Crystal record: Ag2MnV2F14 (C2/m)

The starting structure is that of Zr2Ag2ZnF14 (C2/m), with Zr replaced by V, and Zn replaced by Mn.

Method
VASP relaxed the atoms and the lattice in PBE+U, with PBE PAW potentials (F, V_pv, Mn_pv, Ag), a 520 eV cutoff, Gaussian smearing of 0.05 eV, U = 3.25 eV on V d, U = 3.9 eV on Mn d and 4×4×3 k-points along the computed cell's own vectors. r2SCAN was run once at that geometry, with no U, from the same starting spins. The spins are collinear and spin–orbit coupling is left out, so no moment has an orbital part. An atom's moment is the part within a sphere round it, so the atoms' moments needn't add up to the cell's. In a test, such moments on V to Ni lay typically 0.2 to 0.4 μB from measured ordered moments. In a test, a search of spin orders like the one below ended with antiparallel spins for three in four known antiferromagnets, and with parallel ones for seven in eight ferromagnets.

Computing times, on virtual CPUs of a shared server
Method | k-points | Work | Runs | Total CPU time
PBE+U (VASP) | 4×4×3 | 1 cell of 19 atoms, relaxed | 8 | 5.4 h
r2SCAN (VASP) | 4×4×3 | 1 cell of 19 atoms, fixed geometry | 1 | 79 min
A total includes any relaxation, mostly from another method's geometry, and further runs for band edges, spin states, other properties or references, whose cells and meshes can differ.

In a metal, r2SCAN tends to overstate moments. The PBE+U formation energy is against the pure elements, each relaxed by the same method but with no U on V or Mn. It includes the fitted corrections of Wang et al. (2021) that the Materials Project uses: −0.462 eV for each F, −1.700 eV for each V and −1.668 eV for each Mn. In a test on known compounds, such values lay typically 0.05 eV per atom from measured enthalpies, and over 0.18 in one case of ten. It doesn't show whether the crystal is stable against other compounds.

Results
Property | Method and value
Net spin moment of the 19-atom cell | PBE+U gives 6.99 μB, r2SCAN gives 7.00 μB
Formation energy | PBE+U gives −2.482 eV/atom
Volume | PBE+U gives 13.97 Å³ per atom

In PBE+U the state given has parallel spins, and no gap or one of under 0.1 eV. Its spins started with sizes of 3 μB on V and 5 μB on Mn. The crystal was first relaxed from a start with parallel spins, and two other patterns of signs were then tried at that geometry. The first state is the one given. The nearest other had antiparallel spins that don't cancel, with a net moment of 4.99 μB for this cell, and lay 8 meV per atom of Mn or V above it. So small a difference leaves the true order open. The relaxation kept the symmetry of the atoms and their starting spins. Any distortions of under 0.02 Å were then averaged out.

Structure
The crystal is monoclinic, C2/m (No. 12), with a = 8.916 Å, b = 6.550 Å, c = 9.094 Å, β = 90.7°. These and the sites are of the conventional cell, and the computed one has 19 atoms.

Element | Site | Position | Spin moment in PBE+U (μB) | Spin moment in r2SCAN (μB)
F | 2a | 0, 0, 0 | 0.00 | 0.00
F | 8j | 0.0884, 0.2807, 0.1462 | −0.01 | −0.01
F | 4i | 0.3006, 0, 0.1212 | 0.02 | 0.02
F | 4i | 0.0881, 0, 0.7159 | 0.01 | 0.01
F | 8j | 0.1816, 0.1729, 0.3737 | −0.01 | −0.01
F | 2d | 0, 1/2, 1/2 | 0.01 | 0.05
V | 4i | 0.1062, 0, 0.2038 | 1.08 | 1.02
Mn | 2b | 0, 1/2, 0 | 4.62 | 4.49
Ag | 4i | 0.3038, 0, 0.6112 | 0.00 | 0.08